Relaxed structures: InN

Films of InN with (110) faces were cut to different thicknesses. Each has the bulk's composition, and bare surfaces. The in-plane lattice was held at the bulk's, and all atoms relaxed.

The (110) surface of InN (Fm-3m), 6.7 Å film, relaxed in PBE (VASP):
8
Lattice="3.3292 0 0 0 4.7082 0 0 0 17.9939" pbc="T T F"
N 1.665 0 6.619
In 1.665 2.354 6.554
In 0 0 8.061
N 0 2.354 8.092
N 1.665 0 9.902
In 1.665 2.354 9.933
In 0 0 11.44
N 0 2.354 11.375

The (110) surface of InN (Fm-3m), 8.3 Å film, relaxed in PBE (VASP):
10
Lattice="3.3292 0 0 0 4.7082 0 0 0 19.6585" pbc="T T F"
In 1.665 2.354 6.533
N 1.665 0 6.631
In 0 0 8.107
N 0 2.354 8.133
N 1.665 0 9.829
In 1.665 2.354 9.829
N 0 2.354 11.526
In 0 0 11.551
N 1.665 0 13.028
In 1.665 2.354 13.125

The (110) surface of InN (Fm-3m), 10.0 Å film, relaxed in PBE (VASP):
12
Lattice="3.3292 0 0 0 4.7082 0 0 0 21.3231" pbc="T T F"
In 1.665 2.354 6.537
N 1.665 0 6.629
In 0 0 8.084
N 0 2.354 8.109
N 1.665 0 9.866
In 1.665 2.354 9.86
In 0 0 11.463
N 0 2.354 11.457
N 1.665 0 13.214
In 1.665 2.354 13.239
N 0 2.354 14.694
In 0 0 14.786

The (110) surface of InN (Fm-3m), 11.7 Å film, relaxed in PBE (VASP):
14
Lattice="3.3292 0 0 0 4.7082 0 0 0 22.9877" pbc="T T F"
In 1.665 2.354 6.533
N 1.665 0 6.631
In 0 0 8.095
N 0 2.354 8.123
N 1.665 0 9.847
In 1.665 2.354 9.842
In 0 0 11.494
N 0 2.354 11.494
N 1.665 0 13.141
In 1.665 2.354 13.146
In 0 0 14.892
N 0 2.354 14.864
N 1.665 0 16.357
In 1.665 2.354 16.455
